Crystal record: HfZrTiNi4AsP3 (Pm)

HfZrTiNi4AsP3 was built from HfZrTiNi4As4 (Pm) by replacing 75% of the As by P in an ordered pattern.

How was it computed?
The geometry is from r2SCAN (VASP, 450 eV cutoff) under symmetry constraints. Single-point runs followed with the hybrid HSE06 (VASP). Values from the machine-learned potential SevenNet-0 follow a separate relaxation.

Computing times, on virtual CPUs of a shared Intel Xeon server
Method | k-points | One run
r2SCAN (VASP) | 5×9×5 | not given
r2SCAN (GPAW) | 5×9×5 | 9.2 min on 8 CPUs
HSE06 (VASP) | 6×10×6 | not given
SevenNet-0 | n/a | under 1 s on 1 CPU
One run is the wall time to compute the 11-atom cell from scratch, at fixed geometry with those k-points, plus any analysis of its bands, orbitals and charges, which differs between methods. HSE06 (VASP) takes its exact exchange from every second k-point along each axis.

The properties listed below are for a state with no moment on Ni. The formation energy's elemental references include orthorhombic P. HSE06 tends to make a metal's bands too wide and its moments too large, so a GGA is often nearer to measurement. The density of states is a broadened average over interpolated bands, and can be 20% or more from the value at the Fermi level itself. A review of the runs doubts the density of states, as the average over energy may be far from the value at the Fermi level itself, and can even change the other way.

Where are the atoms?
The crystal is monoclinic (Pm). Its primitive cell in POSCAR format:
HfZrTiNi4AsP3
1.0
6.1323 0 0.0212
0 3.6511 0
0.0215 0 7.0289
Ti Ni P As Zr Hf
1 4 3 1 1 1
Direct
0.45 0.5 0.4899
0.6114 0 0.7536
0.1017 0 0.3732
0.8256 0.5 0.2472
0.3336 0.5 0.8619
0.7202 0 0.4192
0.2463 0 0.6833
0.694 0.5 0.9392
0.2423 0.5 0.1898
0.9407 0.5 0.6245
0.9914 0 0.9969

What does the calculation predict?
Method | Formation energy (eV/atom) | Volume per atom (Å³) | Bulk modulus (GPa) | Density of states within 0.4 eV of E_F (states/eV per atom)
r2SCAN | −0.996 | 14.31 | n/a | 0.34
HSE06 | n/a | n/a | n/a | 0.17
SevenNet-0 | −0.960 | 14.64 | 154 | n/a

It has no band gap in r2SCAN. It has none in HSE06 either.

What is known of its stability?
At 0 K, SevenNet-0 finds no imaginary vibration in a supercell of 44 atoms. Its r2SCAN energy of mixing from HfZrTiNi4As4 and HfZrTiNi4P4 in the Pm structure is −11 meV/atom.